Relaxed structures: Sr2PtNiO6

In Sr2PtNiO6, every Sr atom was replaced by Ca or Ba. Each began in the structure of Sr2PtNiO6, and the atoms and the lattice relaxed within its symmetry.

Sr2PtNiO6 (R-3), relaxed in PBEsol (GPAW):
{"group": "R-3", "cell": {"a": 5.557, "c": 13.012}, "sites": [["Ni", "3a", 0, 0, 0], ["O", "18f", 0.0056, 0.568, 0.7483], ["Pt", "3b", 0, 0, 0.5], ["Sr", "6c", 0, 0, 0.2492]]}

Ba2PtNiO6 (R-3m), held on the lattice of Sr2PtNiO6, spin-polarized, relaxed in PBEsol (GPAW):
{"group": "R-3m", "cell": {"a": 5.557, "c": 13.011}, "sites": [["Ba", "6c", 0, 0, 0.2493], ["Ni", "3a", 0, 0, 0], ["O", "18h", 0.0036, 0.5018, 0.7488], ["Pt", "3b", 0, 0, 0.5]]}
